Computed properties of Al3GaF12 (Im-3m)

Al3GaF12 was built from AlF3 (P321) by replacing 25% of the Al by Ga in an ordered pattern.

Method
We optimised the atoms and lattice with plane-wave PBEsol in GPAW, keeping the symmetry. We then ran the hybrid HSE06@PBE (GPAW) on the result. For comparison we relaxed it with the machine-learned potential PET-MAD-S 1.6.

Computing times, on virtual CPUs of a shared server
Method | k-points | One run
PBEsol (GPAW) | 5×5×5 | 3 min on 2 CPUs
HSE06@PBE (GPAW) | 3×3×3 | 2.1 min on 4 CPUs
PET-MAD-S 1.6 | n/a | under 1 s on 1 CPU
One run is the wall time to compute the 16-atom cell from scratch, at fixed geometry with those k-points, plus any analysis of its bands, orbitals and charges, which differs between methods.

Properties
Property | Method and value
Band gap (eV) | PBEsol gives 6.07, HSE06@PBE gives 8.59
Formation energy (eV/atom) | PBEsol gives −3.270, PET-MAD-S 1.6 gives −3.617
Volume per atom (Å³) | PBEsol gives 12.45, PET-MAD-S 1.6 gives 12.07
Bulk modulus (GPa) | PET-MAD-S 1.6 gives 129
Harmonic-mean electron mass (m_e) | PBEsol gives 0.605

In PBEsol the gap is nearly direct in this ordered cell; the valence edge is mainly F p; the conduction edge is mainly Ga s, Al s and F s.

Stability
At 0 K, PET-MAD-S 1.6 finds it unstable, with imaginary vibration at the zone centre (down to 83i cm⁻¹). Its PBEsol energy of mixing from AlF3 and GaF3 in the Pm-3m structure is +8 meV/atom.

Structure
data_Al3GaF12
_symmetry_space_group_name_H-M 'Im-3m'
_symmetry_Int_Tables_number 229
_cell_length_a 7.358
_cell_length_b 7.358
_cell_length_c 7.358
_cell_angle_alpha 90
_cell_angle_beta 90
_cell_angle_gamma 90
loop_
_atom_site_label
_atom_site_fract_x
_atom_site_fract_y
_atom_site_fract_z
F1 0 0 0.2572
F2 0 0.25 0.5
Ga1 0 0 0
Al1 0 0 0.5

Al has 6 F at 1.79 to 1.84 Å; Ga has 6 F at 1.89 Å.